Relaxed structures: W2S3Se

A uniaxial stress strained a sheet of W2S3Se in its plane, at right angles to a shortest lattice vector. Positive strain is tensile. The atoms and the rest of the lattice relaxed, so that the only stress is the imposed one.

A sheet of W2S3Se, -1% uniaxial strain in its plane, at right angles to a shortest lattice vector, relaxed in PBEsol (GPAW):
6
Lattice="0 3.1826 0 -5.441 0 0 0 0 16.3041" pbc="T T F"
S -4.997 0 6.504
S -2.274 1.591 6.532
W -3.189 0 8.076
W -0.445 1.591 8.076
S -4.996 0 9.633
Se -2.274 1.591 9.804

A sheet of W2S3Se, -0.5% uniaxial strain in its plane, at right angles to a shortest lattice vector, relaxed in PBEsol (GPAW):
6
Lattice="0 3.1793 0 -5.4685 0 0 0 0 16.3041" pbc="T T F"
S -5.022 0 6.506
S -2.284 1.59 6.534
W -3.208 0 8.076
W -0.448 1.59 8.075
S -5.02 0 9.631
Se -2.285 1.59 9.801

A sheet of W2S3Se, +0.5% uniaxial strain in its plane, at right angles to a shortest lattice vector, relaxed in PBEsol (GPAW):
6
Lattice="0 3.1731 0 -5.5235 0 0 0 0 16.3041" pbc="T T F"
S -5.071 0 6.51
S -2.306 1.587 6.54
W -3.244 0 8.076
W -0.454 1.587 8.075
S -5.07 0 9.628
Se -2.306 1.587 9.796

A sheet of W2S3Se, +1% uniaxial strain in its plane, at right angles to a shortest lattice vector, relaxed in PBEsol (GPAW):
6
Lattice="0 3.1702 0 -5.551 0 0 0 0 16.3041" pbc="T T F"
S -5.095 0 6.512
S -2.317 1.585 6.543
W -3.262 0 8.076
W -0.457 1.585 8.075
S -5.094 0 9.626
Se -2.317 1.585 9.793

A sheet of W2S3Se, +1% uniaxial strain in its plane, at right angles to a shortest lattice vector, other dimensions held, relaxed in PBEsol (GPAW):
6
Lattice="0 3.1763 0 -5.551 0 0 0 0 16.3041" pbc="T T F"
S -5.096 0 6.513
S -2.317 1.588 6.544
W -3.261 0 8.076
W -0.457 1.588 8.075
S -5.094 0 9.624
Se -2.317 1.588 9.792
